Relaxed structures: Ga4N3P

In Ga4N3P, a fraction x of the Ga atoms was replaced by Al. Every composition used one cell of 8 atoms with 4 of these sites, and the atoms and the lattice relaxed.

Ga4N3P (Cm), relaxed in SCAN+rVV10 (VASP):
{"group": "Cm", "cell": {"a": 12.397, "b": 3.348, "c": 5.793, "beta": 117.63}, "sites": [["Ga", "2a", 0.0186, 0.5, 0.8777], ["Ga", "2a", 0.2314, 0.5, 0.4047], ["Ga", "2a", 0.2521, 0, 0.9143], ["Ga", "2a", 0.4988, 0.5, 0.3066], ["N", "2a", 0.1784, 0, 0.5098], ["N", "2a", 0.1969, 0.5, 0.0288], ["N", "2a", 0.4388, 0, 0.1012], ["P", "2a", 0.4352, 0.5, 0.607]]}

Ga4N3P (Cm), relaxed in r2SCAN+D3(BJ)-ATM (our DFT code):
{"group": "Cm", "cell": {"a": 12.382, "b": 3.344, "c": 5.785, "beta": 117.56}, "sites": [["Ga", "2a", 0.0012, 0, 0.6944], ["Ga", "2a", 0.248, 0.5, 0.086], ["Ga", "2a", 0.2685, 0, 0.5947], ["Ga", "2a", 0.4812, 0, 0.1214], ["N", "2a", 0.0614, 0.5, 0.899], ["N", "2a", 0.3032, 0, 0.9709], ["N", "2a", 0.3218, 0.5, 0.4906], ["P", "2a", 0.0647, 0, 0.3929]]}

Ga4N3P (Cm), relaxed in HISS (our DFT code):
{"group": "Cm", "cell": {"a": 12.322, "b": 3.332, "c": 5.762, "beta": 117.6}, "sites": [["Ga", "2a", 0.0186, 0.5, 0.878], ["Ga", "2a", 0.2314, 0.5, 0.4056], ["Ga", "2a", 0.252, 0, 0.9147], ["Ga", "2a", 0.4988, 0.5, 0.3051], ["N", "2a", 0.1783, 0, 0.5097], ["N", "2a", 0.1966, 0.5, 0.0293], ["N", "2a", 0.4388, 0, 0.1008], ["P", "2a", 0.4354, 0.5, 0.6068]]}

Ga4N3P (Cm), relaxed in HSE06 (our DFT code):
{"group": "Cm", "cell": {"a": 12.412, "b": 3.353, "c": 5.807, "beta": 117.58}, "sites": [["Ga", "2a", 0.001, 0, 0.6949], ["Ga", "2a", 0.2481, 0.5, 0.0857], ["Ga", "2a", 0.2688, 0, 0.5948], ["Ga", "2a", 0.4812, 0, 0.1211], ["N", "2a", 0.0612, 0.5, 0.8991], ["N", "2a", 0.3033, 0, 0.9706], ["N", "2a", 0.3217, 0.5, 0.4904], ["P", "2a", 0.0647, 0, 0.3934]]}

Ga4N3P (Cm), relaxed in LDA (CP2K):
{"group": "Cm", "cell": {"a": 12.358, "b": 3.329, "c": 5.765, "beta": 117.58}, "sites": [["Ga", "2a", 0.0012, 0, 0.6943], ["Ga", "2a", 0.2479, 0.5, 0.086], ["Ga", "2a", 0.2682, 0, 0.5943], ["Ga", "2a", 0.4811, 0, 0.1215], ["N", "2a", 0.0618, 0.5, 0.8996], ["N", "2a", 0.3031, 0, 0.9707], ["N", "2a", 0.3219, 0.5, 0.4902], ["P", "2a", 0.0648, 0, 0.3933]]}

AlGa3N3P (Cm), relaxed in r2SCAN (our DFT code):
{"group": "Cm", "cell": {"a": 12.328, "b": 3.336, "c": 5.753, "beta": 116.97}, "sites": [["Al", "2a", 0.2266, 0.5, 0.3986], ["Ga", "2a", 0.0191, 0.5, 0.8764], ["Ga", "2a", 0.2535, 0, 0.9157], ["Ga", "2a", 0.4996, 0.5, 0.3089], ["N", "2a", 0.1807, 0, 0.5026], ["N", "2a", 0.198, 0.5, 0.0366], ["N", "2a", 0.4397, 0, 0.1037], ["P", "2a", 0.4327, 0.5, 0.6075]]}

AlGa3N3P (Cm), relaxed in r2SCAN+D3(BJ)-ATM (our DFT code):
{"group": "Cm", "cell": {"a": 12.295, "b": 3.328, "c": 5.736, "beta": 116.95}, "sites": [["Al", "2a", 0.2265, 0.5, 0.3985], ["Ga", "2a", 0.0194, 0.5, 0.8766], ["Ga", "2a", 0.2536, 0, 0.9153], ["Ga", "2a", 0.4994, 0.5, 0.3088], ["N", "2a", 0.1806, 0, 0.5029], ["N", "2a", 0.1983, 0.5, 0.0366], ["N", "2a", 0.4397, 0, 0.1037], ["P", "2a", 0.4326, 0.5, 0.6077]]}

AlGa3N3P (Cm), relaxed in HSE06 (our DFT code):
{"group": "Cm", "cell": {"a": 12.324, "b": 3.335, "c": 5.756, "beta": 117.0}, "sites": [["Al", "2a", 0.2736, 0, 0.6017], ["Ga", "2a", 0.0004, 0, 0.6917], ["Ga", "2a", 0.2464, 0.5, 0.084], ["Ga", "2a", 0.4807, 0, 0.123], ["N", "2a", 0.0601, 0.5, 0.8964], ["N", "2a", 0.3019, 0, 0.9635], ["N", "2a", 0.3193, 0.5, 0.4967], ["P", "2a", 0.0676, 0, 0.3931]]}

Al2Ga2N3P (Cm), relaxed in r2SCAN (our DFT code):
{"group": "Cm", "cell": {"a": 12.233, "b": 3.314, "c": 5.752, "beta": 117.69}, "sites": [["Al", "2a", 0.0013, 0, 0.2991], ["Al", "2a", 0.2487, 0.5, 0.412], ["Ga", "2a", 0.2689, 0, 0.9458], ["Ga", "2a", 0.4802, 0, 0.8413], ["N", "2a", 0.0624, 0.5, 0.2308], ["N", "2a", 0.2993, 0, 0.6251], ["N", "2a", 0.3255, 0.5, 0.164], ["P", "2a", 0.0638, 0, 0.7319]]}

Al2Ga2N3P (Cm), relaxed in PBEsol (our DFT code):
{"group": "Cm", "cell": {"a": 12.23, "b": 3.315, "c": 5.746, "beta": 117.66}, "sites": [["Al", "2a", 0.0017, 0, 0.2982], ["Al", "2a", 0.2488, 0.5, 0.412], ["Ga", "2a", 0.269, 0, 0.9467], ["Ga", "2a", 0.4795, 0, 0.8409], ["N", "2a", 0.0629, 0.5, 0.2308], ["N", "2a", 0.2987, 0, 0.6254], ["N", "2a", 0.3256, 0.5, 0.1644], ["P", "2a", 0.0637, 0, 0.7317]]}

Al2Ga2N3P (Cm), relaxed in SCAN+rVV10 (VASP):
{"group": "Cm", "cell": {"a": 12.198, "b": 3.306, "c": 5.736, "beta": 117.58}, "sites": [["Al", "2a", 0.0015, 0, 0.2994], ["Al", "2a", 0.2488, 0.5, 0.4113], ["Ga", "2a", 0.2685, 0, 0.9447], ["Ga", "2a", 0.4802, 0, 0.842], ["N", "2a", 0.0627, 0.5, 0.2321], ["N", "2a", 0.2989, 0, 0.6237], ["N", "2a", 0.3258, 0.5, 0.1646], ["P", "2a", 0.0636, 0, 0.7321]]}

Al2Ga2N3P (Cm), relaxed in r2SCAN+D3(BJ)-ATM (our DFT code):
{"group": "Cm", "cell": {"a": 12.201, "b": 3.306, "c": 5.735, "beta": 117.67}, "sites": [["Al", "2a", 0.0015, 0, 0.2991], ["Al", "2a", 0.2486, 0.5, 0.4118], ["Ga", "2a", 0.269, 0, 0.946], ["Ga", "2a", 0.4799, 0, 0.8411], ["N", "2a", 0.0625, 0.5, 0.2309], ["N", "2a", 0.2991, 0, 0.6248], ["N", "2a", 0.3255, 0.5, 0.1643], ["P", "2a", 0.0638, 0, 0.732]]}

Al2Ga2N3P (Cm), relaxed in HISS (our DFT code):
{"group": "Cm", "cell": {"a": 12.176, "b": 3.295, "c": 5.724, "beta": 117.8}, "sites": [["Al", "2a", 0.0013, 0, 0.2992], ["Al", "2a", 0.2486, 0.5, 0.4125], ["Ga", "2a", 0.2694, 0, 0.9467], ["Ga", "2a", 0.4801, 0, 0.8408], ["N", "2a", 0.0618, 0.5, 0.2288], ["N", "2a", 0.2998, 0, 0.6272], ["N", "2a", 0.3252, 0.5, 0.1629], ["P", "2a", 0.0639, 0, 0.7318]]}

Al2Ga2N3P (Cm), relaxed in HSE06 (our DFT code):
{"group": "Cm", "cell": {"a": 12.234, "b": 3.313, "c": 5.754, "beta": 117.76}, "sites": [["Al", "2a", 0.0015, 0, 0.2992], ["Al", "2a", 0.2487, 0.5, 0.4122], ["Ga", "2a", 0.2694, 0, 0.947], ["Ga", "2a", 0.4798, 0, 0.8408], ["N", "2a", 0.0621, 0.5, 0.2298], ["N", "2a", 0.2991, 0, 0.6255], ["N", "2a", 0.3256, 0.5, 0.1642], ["P", "2a", 0.0639, 0, 0.7314]]}

Al2Ga2N3P (Cm), relaxed in LDA (CP2K):
{"group": "Cm", "cell": {"a": 12.151, "b": 3.29, "c": 5.708, "beta": 117.55}, "sites": [["Al", "2a", 0.0015, 0, 0.2983], ["Al", "2a", 0.2487, 0.5, 0.4123], ["Ga", "2a", 0.2686, 0, 0.9464], ["Ga", "2a", 0.4798, 0, 0.841], ["N", "2a", 0.0629, 0.5, 0.2313], ["N", "2a", 0.2988, 0, 0.6251], ["N", "2a", 0.3259, 0.5, 0.1652], ["P", "2a", 0.0636, 0, 0.7304]]}

Al3GaN3P (Cm), relaxed in r2SCAN (our DFT code):
{"group": "Cm", "cell": {"a": 12.138, "b": 3.308, "c": 5.71, "beta": 116.81}, "sites": [["Al", "2a", 0.2488, 0.5, 0.0864], ["Al", "2a", 0.2717, 0, 0.5983], ["Al", "2a", 0.4786, 0, 0.1146], ["Ga", "2a", 0.0014, 0, 0.6949], ["N", "2a", 0.0637, 0.5, 0.9088], ["N", "2a", 0.3032, 0, 0.9683], ["N", "2a", 0.3177, 0.5, 0.4879], ["P", "2a", 0.0649, 0, 0.3907]]}

Al3GaN3P (Cm), relaxed in PBEsol (our DFT code):
{"group": "Cm", "cell": {"a": 12.135, "b": 3.308, "c": 5.705, "beta": 116.71}, "sites": [["Al", "2a", 0.0223, 0.5, 0.8862], ["Al", "2a", 0.2277, 0.5, 0.4014], ["Al", "2a", 0.2513, 0, 0.9128], ["Ga", "2a", 0.4982, 0.5, 0.3044], ["N", "2a", 0.1818, 0, 0.5121], ["N", "2a", 0.1978, 0.5, 0.032], ["N", "2a", 0.4363, 0, 0.0915], ["P", "2a", 0.4346, 0.5, 0.6097]]}

Al3GaN3P (Cm), relaxed in r2SCAN+D3(BJ)-ATM (our DFT code):
{"group": "Cm", "cell": {"a": 12.105, "b": 3.299, "c": 5.694, "beta": 116.8}, "sites": [["Al", "2a", 0.2487, 0.5, 0.0866], ["Al", "2a", 0.2718, 0, 0.5983], ["Al", "2a", 0.4783, 0, 0.1144], ["Ga", "2a", 0.0016, 0, 0.6952], ["N", "2a", 0.0638, 0.5, 0.9089], ["N", "2a", 0.303, 0, 0.9682], ["N", "2a", 0.3177, 0.5, 0.4877], ["P", "2a", 0.065, 0, 0.3907]]}

Al3GaN3P (Cm), relaxed in HSE06 (our DFT code):
{"group": "Cm", "cell": {"a": 12.121, "b": 3.306, "c": 5.706, "beta": 116.82}, "sites": [["Al", "2a", 0.2487, 0.5, 0.0869], ["Al", "2a", 0.272, 0, 0.5983], ["Al", "2a", 0.4782, 0, 0.1141], ["Ga", "2a", 0.0017, 0, 0.6957], ["N", "2a", 0.0635, 0.5, 0.9086], ["N", "2a", 0.3029, 0, 0.9682], ["N", "2a", 0.318, 0.5, 0.4882], ["P", "2a", 0.065, 0, 0.3901]]}

Al4N3P (Cm), relaxed in r2SCAN+D3(BJ)-ATM (our DFT code):
{"group": "Cm", "cell": {"a": 12.037, "b": 3.284, "c": 5.688, "beta": 117.25}, "sites": [["Al", "2a", 0.001, 0, 0.6993], ["Al", "2a", 0.2485, 0.5, 0.0872], ["Al", "2a", 0.2731, 0, 0.5989], ["Al", "2a", 0.4788, 0, 0.1143], ["N", "2a", 0.0591, 0.5, 0.8959], ["N", "2a", 0.3018, 0, 0.969], ["N", "2a", 0.3225, 0.5, 0.493], ["P", "2a", 0.0652, 0, 0.3924]]}

Al4N3P (Cm), relaxed in HISS (our DFT code):
{"group": "Cm", "cell": {"a": 12.006, "b": 3.274, "c": 5.677, "beta": 117.31}, "sites": [["Al", "2a", 0.0009, 0, 0.6993], ["Al", "2a", 0.2485, 0.5, 0.0866], ["Al", "2a", 0.2733, 0, 0.5987], ["Al", "2a", 0.4789, 0, 0.1146], ["N", "2a", 0.0586, 0.5, 0.8962], ["N", "2a", 0.3021, 0, 0.9688], ["N", "2a", 0.3226, 0.5, 0.4931], ["P", "2a", 0.0651, 0, 0.3927]]}
